TaMoS4 (R3m)

This crystal was derived from WMoS4 (R3m; itself made from MoS2 by substitution) by replacing W by Ta.

How was it computed?
PBE+D3(BJ): plane-wave DFT (VASP), gave the structure

Computing times, on virtual CPUs of a shared server
Method | k-points | One run
PBE+D3(BJ) (VASP) | 13×13×13 | 4 min on 2 CPUs
r2SCAN+rVV10 (VASP) | 13×13×13 | 7.4 min on 4 CPUs
One run is the wall time to compute the 6-atom cell from scratch, at fixed geometry with those k-points, plus any analysis of its bands, orbitals and charges, which differs between methods.

The density of states is a broadened average over interpolated bands, and can be 20% or more from the value at the Fermi level itself. The formation energy's elemental references include the S8 molecule.

Where are the atoms?
The crystal is trigonal (R3m). Its primitive cell in fractional coordinates:
a, b, c = 3.23, 3.23, 11.968 Å; α, β, γ = 97.75°, 97.75°, 60°
S 0.2887 0.2887 0.8661
S 0.3784 0.3784 0.1351
S 0.7901 0.7901 0.3702
S 0.8766 0.8766 0.6297
Mo 0.5 0.5 0.5001
Ta 0.0003 0.0003 0.0008

What does the calculation predict?
Method | Formation energy (eV/atom) | Volume per atom (Å³) | Density of states at E_F (states/eV per atom)
PBE+D3(BJ) | −1.075 | 17.80 | 0.38

It has no band gap in PBE+D3(BJ), and the states at the Fermi level are mainly Ta d and S p.

What has been measured?
A sample of this composition has been made, with a cell that fits P63/mmc (Hotje et al., 2005).